Relaxed structures: Ti2Sn

In Ti2Sn, every Ti atom was replaced by Sc, Zr or Hf. Each began in the structure of Ti2Sn, and the atoms and the lattice relaxed within its symmetry.

Ti2Sn (P63/mmc), relaxed in optB88-vdW (VASP):
{"group": "P6_3/mmc", "cell": {"a": 4.742, "c": 5.614}, "sites": [["Sn", "2d", "1/3", "2/3", 0.75], ["Ti", "2a", 0, 0, 0], ["Ti", "2c", "1/3", "2/3", 0.25]]}

Ti2Sn (P63/mmc), relaxed in MS0 (VASP):
{"group": "P6_3/mmc", "cell": {"a": 4.726, "c": 5.597}, "sites": [["Sn", "2d", "1/3", "2/3", 0.75], ["Ti", "2a", 0, 0, 0], ["Ti", "2c", "1/3", "2/3", 0.25]]}

Ti2Sn (P63/mmc), relaxed in WC (SIESTA):
{"group": "P6_3/mmc", "cell": {"a": 4.709, "c": 5.587}, "sites": [["Sn", "2d", "1/3", "2/3", 0.75], ["Ti", "2a", 0, 0, 0], ["Ti", "2c", "1/3", "2/3", 0.25]]}

Sc2Sn (P63/mmc), relaxed in PBEsol (our DFT code):
{"group": "P6_3/mmc", "cell": {"a": 4.977, "c": 6.105}, "sites": [["Sc", "2a", 0, 0, 0], ["Sc", "2c", "1/3", "2/3", 0.25], ["Sn", "2d", "1/3", "2/3", 0.75]]}

Sc2Sn (P63/mmc), relaxed in optB88-vdW (VASP):
{"group": "P6_3/mmc", "cell": {"a": 5.02, "c": 6.144}, "sites": [["Sc", "2a", 0, 0, 0], ["Sc", "2c", "1/3", "2/3", 0.25], ["Sn", "2d", "1/3", "2/3", 0.75]]}

Sc2Sn (P63/mmc), relaxed in MS0 (VASP):
{"group": "P6_3/mmc", "cell": {"a": 5.038, "c": 6.198}, "sites": [["Sc", "2a", 0, 0, 0], ["Sc", "2c", "1/3", "2/3", 0.25], ["Sn", "2d", "1/3", "2/3", 0.75]]}

Sc2Sn (P63/mmc), relaxed in r2SCAN+SOC (our DFT code):
{"group": "P6_3/mmc", "cell": {"a": 5.027, "c": 6.178}, "sites": [["Sc", "2a", 0, 0, 0], ["Sc", "2c", "1/3", "2/3", 0.25], ["Sn", "2d", "1/3", "2/3", 0.75]]}

Sc2Sn (P63/mmc), relaxed in HSE06 (our DFT code):
{"group": "P6_3/mmc", "cell": {"a": 5.024, "c": 6.182}, "sites": [["Sc", "2a", 0, 0, 0], ["Sc", "2c", "1/3", "2/3", 0.25], ["Sn", "2d", "1/3", "2/3", 0.75]]}

Sc2Sn (P63/mmc), relaxed in HISS (our DFT code):
{"group": "P6_3/mmc", "cell": {"a": 5.019, "c": 6.173}, "sites": [["Sc", "2a", 0, 0, 0], ["Sc", "2c", "1/3", "2/3", 0.25], ["Sn", "2d", "1/3", "2/3", 0.75]]}

Sc2Sn (P63/mmc), relaxed in WC (SIESTA):
{"group": "P6_3/mmc", "cell": {"a": 4.989, "c": 6.114}, "sites": [["Sc", "2a", 0, 0, 0], ["Sc", "2c", "1/3", "2/3", 0.25], ["Sn", "2d", "1/3", "2/3", 0.75]]}

Zr2Sn (P63/mmc), relaxed in optB88-vdW (VASP):
{"group": "P6_3/mmc", "cell": {"a": 5.068, "c": 5.965}, "sites": [["Sn", "2d", "1/3", "2/3", 0.75], ["Zr", "2a", 0, 0, 0], ["Zr", "2c", "1/3", "2/3", 0.25]]}

Zr2Sn (P63/mmc), relaxed in MS0 (VASP):
{"group": "P6_3/mmc", "cell": {"a": 5.046, "c": 5.945}, "sites": [["Sn", "2d", "1/3", "2/3", 0.75], ["Zr", "2a", 0, 0, 0], ["Zr", "2c", "1/3", "2/3", 0.25]]}

Zr2Sn (P63/mmc), relaxed in r2SCAN+SOC (our DFT code):
{"group": "P6_3/mmc", "cell": {"a": 5.06, "c": 5.973}, "sites": [["Sn", "2d", "1/3", "2/3", 0.75], ["Zr", "2a", 0, 0, 0], ["Zr", "2c", "1/3", "2/3", 0.25]]}

Zr2Sn (P63/mmc), relaxed in HISS (our DFT code):
{"group": "P6_3/mmc", "cell": {"a": 5.031, "c": 5.961}, "sites": [["Sn", "2d", "1/3", "2/3", 0.75], ["Zr", "2a", 0, 0, 0], ["Zr", "2c", "1/3", "2/3", 0.25]]}

Zr2Sn (P63/mmc), relaxed in WC (SIESTA):
{"group": "P6_3/mmc", "cell": {"a": 5.031, "c": 5.923}, "sites": [["Sn", "2d", "1/3", "2/3", 0.75], ["Zr", "2a", 0, 0, 0], ["Zr", "2c", "1/3", "2/3", 0.25]]}

Hf2Sn (P63/mmc), relaxed in optB88-vdW (VASP):
{"group": "P6_3/mmc", "cell": {"a": 5.014, "c": 5.908}, "sites": [["Hf", "2a", 0, 0, 0], ["Hf", "2c", "1/3", "2/3", 0.25], ["Sn", "2d", "1/3", "2/3", 0.75]]}

Hf2Sn (P63/mmc), relaxed in MS0 (VASP):
{"group": "P6_3/mmc", "cell": {"a": 4.962, "c": 5.86}, "sites": [["Hf", "2a", 0, 0, 0], ["Hf", "2c", "1/3", "2/3", 0.25], ["Sn", "2d", "1/3", "2/3", 0.75]]}

Hf2Sn (P63/mmc), relaxed in r2SCAN+SOC (our DFT code):
{"group": "P6_3/mmc", "cell": {"a": 4.994, "c": 5.907}, "sites": [["Hf", "2a", 0, 0, 0], ["Hf", "2c", "1/3", "2/3", 0.25], ["Sn", "2d", "1/3", "2/3", 0.75]]}

Hf2Sn (P63/mmc), relaxed in HISS (our DFT code):
{"group": "P6_3/mmc", "cell": {"a": 4.986, "c": 5.92}, "sites": [["Hf", "2a", 0, 0, 0], ["Hf", "2c", "1/3", "2/3", 0.25], ["Sn", "2d", "1/3", "2/3", 0.75]]}

Hf2Sn (P63/mmc), relaxed in WC (SIESTA):
{"group": "P6_3/mmc", "cell": {"a": 4.977, "c": 5.874}, "sites": [["Hf", "2a", 0, 0, 0], ["Hf", "2c", "1/3", "2/3", 0.25], ["Sn", "2d", "1/3", "2/3", 0.75]]}

Sc2Sn (P63/mmc), held on the lattice of Ti2Sn, relaxed in r2SCAN (our DFT code):
{"group": "P6_3/mmc", "cell": {"a": 4.731, "c": 5.618}, "sites": [["Sc", "2a", 0, 0, 0], ["Sc", "2c", "1/3", "2/3", 0.25], ["Sn", "2d", "1/3", "2/3", 0.75]]}

Sc2Sn (P63/mmc), held on the lattice of Ti2Sn, relaxed in PBEsol (our DFT code):
{"group": "P6_3/mmc", "cell": {"a": 4.693, "c": 5.565}, "sites": [["Sc", "2a", 0, 0, 0], ["Sc", "2c", "1/3", "2/3", 0.25], ["Sn", "2d", "1/3", "2/3", 0.75]]}

Sc2Sn (P63/mmc), held on the lattice of Ti2Sn, relaxed in optB88-vdW (VASP):
{"group": "P6_3/mmc", "cell": {"a": 4.742, "c": 5.614}, "sites": [["Sc", "2a", 0, 0, 0], ["Sc", "2c", "1/3", "2/3", 0.25], ["Sn", "2d", "1/3", "2/3", 0.75]]}

Sc2Sn (P63/mmc), held on the lattice of Ti2Sn, relaxed in MS0 (VASP):
{"group": "P6_3/mmc", "cell": {"a": 4.726, "c": 5.597}, "sites": [["Sc", "2a", 0, 0, 0], ["Sc", "2c", "1/3", "2/3", 0.25], ["Sn", "2d", "1/3", "2/3", 0.75]]}

Sc2Sn (P63/mmc), held on the lattice of Ti2Sn, relaxed in r2SCAN+SOC (our DFT code):
{"group": "P6_3/mmc", "cell": {"a": 4.729, "c": 5.616}, "sites": [["Sc", "2a", 0, 0, 0], ["Sc", "2c", "1/3", "2/3", 0.25], ["Sn", "2d", "1/3", "2/3", 0.75]]}

Sc2Sn (P63/mmc), held on the lattice of Ti2Sn, relaxed in HSE06 (our DFT code):
{"group": "P6_3/mmc", "cell": {"a": 4.71, "c": 5.598}, "sites": [["Sc", "2a", 0, 0, 0], ["Sc", "2c", "1/3", "2/3", 0.25], ["Sn", "2d", "1/3", "2/3", 0.75]]}

Sc2Sn (P63/mmc), held on the lattice of Ti2Sn, relaxed in HISS (our DFT code):
{"group": "P6_3/mmc", "cell": {"a": 4.686, "c": 5.599}, "sites": [["Sc", "2a", 0, 0, 0], ["Sc", "2c", "1/3", "2/3", 0.25], ["Sn", "2d", "1/3", "2/3", 0.75]]}

Sc2Sn (P63/mmc), held on the lattice of Ti2Sn, relaxed in WC (SIESTA):
{"group": "P6_3/mmc", "cell": {"a": 4.709, "c": 5.587}, "sites": [["Sc", "2a", 0, 0, 0], ["Sc", "2c", "1/3", "2/3", 0.25], ["Sn", "2d", "1/3", "2/3", 0.75]]}
